Relaxed structures: Hg5ZnTe6

In Hg5ZnTe6, one Hg atom in 10 (site 1 of 3) was replaced by Ga, In or Sb. All runs used one cell of 24 atoms, in which the atoms and the lattice relaxed.

Hg5ZnTe6 (Pmm2), relaxed in r2SCAN (VASP):
{"group": "Pmm2", "cell": {"a": 4.586, "b": 13.799, "c": 6.507}, "sites": [["Hg", "1c", 0.5, 0, 0.5016], ["Hg", "2g", 0, 0.1716, 0.0002], ["Hg", "2h", 0.5, 0.3419, 0.4985], ["Te", "1a", 0, 0, 0.7577], ["Te", "1d", 0.5, 0.5, 0.2167], ["Te", "2g", 0, 0.3438, 0.7578], ["Te", "2h", 0.5, 0.1699, 0.2569], ["Zn", "1b", 0, 0.5, 0.9971]]}

Hg5ZnTe6 (Pmm2), relaxed in PBEsol (VASP):
{"group": "Pmm2", "cell": {"a": 4.549, "b": 13.672, "c": 6.447}, "sites": [["Hg", "1c", 0.5, 0, 0.5024], ["Hg", "2g", 0, 0.1716, 0.0008], ["Hg", "2h", 0.5, 0.3418, 0.4984], ["Te", "1a", 0, 0, 0.7579], ["Te", "1d", 0.5, 0.5, 0.2167], ["Te", "2g", 0, 0.3434, 0.7571], ["Te", "2h", 0.5, 0.1698, 0.2568], ["Zn", "1b", 0, 0.5, 0.9966]]}

Hg5ZnTe6 (Pmm2), relaxed in SOGGA (VASP):
{"group": "Pmm2", "cell": {"a": 4.528, "b": 13.606, "c": 6.415}, "sites": [["Hg", "1c", 0.5, 0, 0.5022], ["Hg", "2g", 0, 0.1716, 0.0007], ["Hg", "2h", 0.5, 0.3418, 0.4986], ["Te", "1a", 0, 0, 0.7579], ["Te", "1d", 0.5, 0.5, 0.2167], ["Te", "2g", 0, 0.3434, 0.757], ["Te", "2h", 0.5, 0.1698, 0.2568], ["Zn", "1b", 0, 0.5, 0.9969]]}

Ga substituting for Hg (site 1 of 3) in Hg5ZnTe6 (Pmm2), 1 in 10, relaxed in r2SCAN (VASP):
24
Lattice="-4.563 -0.0037 -6.489 4.563 -0.0037 -6.489 0 -13.8549 -0.0078" pbc="T T T"
Hg -2.26 -13.836 -9.735
Hg 2.26 -13.836 -9.735
Te 0 -9.087 -8.051
Te 0 -4.779 -8.058
Te 0 -0.041 -8.027
Hg 0 -11.496 -6.56
Zn 0 -6.924 -6.507
Hg 0 -2.444 -6.451
Te -2.28 -6.927 -5.072
Te 2.28 -6.927 -5.072
Te -2.385 -11.5 -4.914
Te 2.385 -11.5 -4.914
Te -2.289 -2.332 -4.792
Te 2.289 -2.332 -4.792
Hg -2.306 -9.125 -3.29
Hg 2.306 -9.125 -3.29
Hg -2.261 -4.718 -3.253
Hg 2.261 -4.718 -3.253
Te 0 -13.701 -1.52
Te 0 -9.221 -1.532
Te 0 -4.797 -1.534
Ga 0 -11.47 -0.016
Zn 0 -6.986 -0.018
Hg 0 -2.354 -0.03

Ga substituting for Hg (site 1 of 3) in Hg5ZnTe6 (Pmm2), 1 in 10, relaxed in PBEsol (VASP):
24
Lattice="-4.5269 -0.0031 -6.4246 4.5269 -0.0031 -6.4246 0 -13.7195 -0.0065" pbc="T T T"
Hg -2.241 -13.701 -9.647
Hg 2.241 -13.701 -9.647
Te 0 -8.999 -7.972
Te 0 -4.72 -7.978
Te 0 -0.034 -7.959
Hg 0 -11.382 -6.482
Zn 0 -6.85 -6.441
Hg 0 -2.399 -6.391
Te -2.262 -6.858 -5.018
Te 2.262 -6.858 -5.018
Te -2.354 -11.385 -4.86
Te 2.354 -11.385 -4.86
Te -2.269 -2.319 -4.748
Te 2.269 -2.319 -4.748
Hg -2.284 -9.039 -3.248
Hg 2.284 -9.039 -3.248
Hg -2.243 -4.681 -3.211
Hg 2.243 -4.681 -3.211
Te 0 -13.601 -1.528
Te 0 -9.117 -1.525
Te 0 -4.733 -1.514
Ga 0 -11.372 -0.024
Zn 0 -6.908 -0.013
Hg 0 -2.325 -0.012

Ga substituting for Hg (site 1 of 3) in Hg5ZnTe6 (Pmm2), 1 in 10, relaxed in SOGGA (VASP):
24
Lattice="-4.5048 -0.003 -6.3923 4.5048 -0.003 -6.3923 0 -13.6593 -0.0063" pbc="T T T"
Hg -2.229 -13.64 -9.599
Hg 2.229 -13.64 -9.599
Te 0 -8.96 -7.931
Te 0 -4.7 -7.938
Te 0 -0.035 -7.916
Hg 0 -11.332 -6.449
Zn 0 -6.821 -6.405
Hg 0 -2.391 -6.36
Te -2.251 -6.827 -4.993
Te 2.251 -6.827 -4.993
Te -2.342 -11.333 -4.834
Te 2.342 -11.333 -4.834
Te -2.258 -2.309 -4.723
Te 2.258 -2.309 -4.723
Hg -2.274 -9 -3.232
Hg 2.274 -9 -3.232
Hg -2.233 -4.66 -3.195
Hg 2.233 -4.66 -3.195
Te 0 -13.545 -1.52
Te 0 -9.077 -1.519
Te 0 -4.71 -1.507
Ga 0 -11.321 -0.026
Zn 0 -6.878 -0.013
Hg 0 -2.314 -0.013

In substituting for Hg (site 1 of 3) in Hg5ZnTe6 (Pmm2), 1 in 10, relaxed in r2SCAN (VASP):
24
Lattice="-4.5672 -0.0029 -6.5191 4.5672 -0.0029 -6.5191 0 -13.9953 -0.0062" pbc="T T T"
Hg -2.239 -9.178 -9.837
Hg 2.239 -9.178 -9.837
Hg -2.242 -0.035 -9.786
Hg 2.242 -0.035 -9.786
Te 0 -9.16 -8.076
Te 0 -4.833 -8.086
Te 0 -0.038 -8.05
Hg 0 -11.6 -6.633
Zn 0 -6.985 -6.536
Hg 0 -2.465 -6.508
Te -2.284 -6.976 -5.094
Te 2.284 -6.976 -5.094
Te -2.281 -11.617 -4.833
Te 2.281 -11.617 -4.833
Te -2.288 -2.381 -4.821
Te 2.288 -2.381 -4.821
Hg -2.277 -4.762 -3.273
Hg 2.277 -4.762 -3.273
Te 0 -13.981 -1.562
Te 0 -9.178 -1.579
Te 0 -4.842 -1.559
In 0 -11.587 -0.019
Zn 0 -6.998 -0.013
Hg 0 -2.44 -0.019

In substituting for Hg (site 1 of 3) in Hg5ZnTe6 (Pmm2), 1 in 10, relaxed in PBEsol (VASP):
24
Lattice="-4.5452 -0.0028 -6.46 4.5452 -0.0028 -6.46 0 -13.8046 -0.0059" pbc="T T T"
Hg -2.24 -9.048 -9.728
Hg 2.24 -9.048 -9.728
Hg -2.241 -0.036 -9.698
Hg 2.241 -0.036 -9.698
Te 0 -9.049 -8.012
Te 0 -4.742 -8.02
Te 0 -0.029 -8.005
Hg 0 -11.448 -6.529
Zn 0 -6.884 -6.484
Hg 0 -2.401 -6.435
Te -2.275 -6.881 -5.06
Te 2.275 -6.881 -5.06
Te -2.26 -11.456 -4.784
Te 2.26 -11.456 -4.784
Te -2.28 -2.358 -4.788
Te 2.28 -2.358 -4.788
Hg -2.264 -4.716 -3.23
Hg 2.264 -4.716 -3.23
Te 0 -9.044 -1.579
Te 0 -4.758 -1.551
Te 0 -0.018 -1.571
In 0 -11.442 -0.018
Zn 0 -6.893 -0.014
Hg 0 -2.397 -0.001

In substituting for Hg (site 1 of 3) in Hg5ZnTe6 (Pmm2), 1 in 10, relaxed in SOGGA (VASP):
24
Lattice="-4.5218 -0.0007 -6.4269 4.5218 -0.0007 -6.4269 0 -13.7484 -0.0013" pbc="T T T"
Hg 0 -2.391 -12.852
Hg -2.226 -9.006 -9.676
Hg 2.226 -9.006 -9.676
Hg -2.228 -0.03 -9.65
Hg 2.228 -0.03 -9.65
Te 0 -9.011 -7.967
Te 0 -4.723 -7.977
Te 0 -0.028 -7.961
Hg 0 -11.4 -6.495
Zn 0 -6.856 -6.446
Hg 0 -2.391 -6.406
Te -2.263 -6.851 -5.032
Te 2.263 -6.851 -5.032
Te -2.246 -11.408 -4.754
Te 2.246 -11.408 -4.754
Te -2.266 -2.348 -4.762
Te 2.266 -2.348 -4.762
Hg -2.254 -4.695 -3.213
Hg 2.254 -4.695 -3.213
Te 0 -9.005 -1.57
Te 0 -0.022 -1.563
Te 0 -4.738 -1.542
In 0 -11.395 -0.016
Zn 0 -6.864 -0.011

Sb substituting for Hg (site 1 of 3) in Hg5ZnTe6 (Pmm2), 1 in 10, relaxed in r2SCAN (VASP):
24
Lattice="-4.5835 0.0752 -6.5092 4.5835 0.0752 -6.5092 0 -14.1766 0.1612" pbc="T T T"
Sb 0 -11.676 -12.833
Hg 0 -2.457 -12.777
Hg -2.216 0.036 -9.655
Hg 2.216 0.036 -9.655
Te 0 -4.829 -8.052
Te 0 -9.184 -8.015
Te 0 0.078 -7.923
Zn 0 -7.003 -6.509
Hg 0 -2.433 -6.55
Hg 0 -11.562 -6.447
Te -2.314 -6.985 -5.114
Te 2.314 -6.985 -5.114
Te -2.223 -2.37 -4.741
Te 2.223 -2.37 -4.741
Te -2.242 -11.782 -4.569
Te 2.242 -11.782 -4.569
Hg -2.341 -9.143 -3.277
Hg 2.341 -9.143 -3.277
Hg -2.31 -4.814 -3.259
Hg 2.31 -4.814 -3.259
Te 0 -9.083 -1.666
Te 0 -4.793 -1.561
Te 0 -0.155 -1.419
Zn 0 -6.974 -0.098

Sb substituting for Hg (site 1 of 3) in Hg5ZnTe6 (Pmm2), 1 in 10, relaxed in PBEsol (VASP):
24
Lattice="-4.551 0.0253 -6.4592 4.551 0.0253 -6.4592 0 -13.9802 0.0536" pbc="T T T"
Sb 0 -11.546 -12.868
Hg 0 -2.474 -12.838
Hg -2.204 -9.067 -9.717
Hg 2.204 -9.067 -9.717
Hg -2.205 -0.041 -9.645
Hg 2.205 -0.041 -9.645
Te 0 -9.115 -7.961
Te 0 -4.798 -8.01
Te 0 0.006 -7.925
Hg 0 -11.52 -6.491
Zn 0 -6.935 -6.466
Hg 0 -2.434 -6.48
Te -2.284 -6.935 -5.064
Te 2.284 -6.935 -5.064
Te -2.248 -2.377 -4.771
Te 2.248 -2.377 -4.771
Te -2.209 -11.61 -4.641
Te 2.209 -11.61 -4.641
Hg -2.3 -4.757 -3.25
Hg 2.3 -4.757 -3.25
Te 0 -8.992 -1.643
Te 0 -4.786 -1.59
Te 0 -0.152 -1.537
Zn 0 -6.901 -0.041

Sb substituting for Hg (site 1 of 3) in Hg5ZnTe6 (Pmm2), 1 in 10, relaxed in SOGGA (VASP):
24
Lattice="-4.5277 0.0298 -6.4198 4.5277 0.0298 -6.4198 0 -13.9261 0.0629" pbc="T T T"
Hg 0 -2.456 -12.746
Hg -2.189 -9.025 -9.658
Hg 2.189 -9.025 -9.658
Hg -2.197 -0.031 -9.582
Hg 2.197 -0.031 -9.582
Te 0 -4.779 -7.959
Te 0 -9.081 -7.907
Te 0 0.008 -7.87
Hg 0 -11.472 -6.441
Zn 0 -6.907 -6.422
Hg 0 -2.424 -6.442
Te -2.274 -6.906 -5.032
Te 2.274 -6.906 -5.032
Te -2.232 -2.366 -4.734
Te 2.232 -2.366 -4.734
Te -2.196 -11.566 -4.602
Te 2.196 -11.566 -4.602
Hg -2.288 -4.739 -3.228
Hg 2.288 -4.739 -3.228
Te 0 -8.941 -1.641
Te 0 -4.759 -1.578
Te 0 -0.153 -1.515
Sb 0 -11.542 0.048
Zn 0 -6.865 -0.041
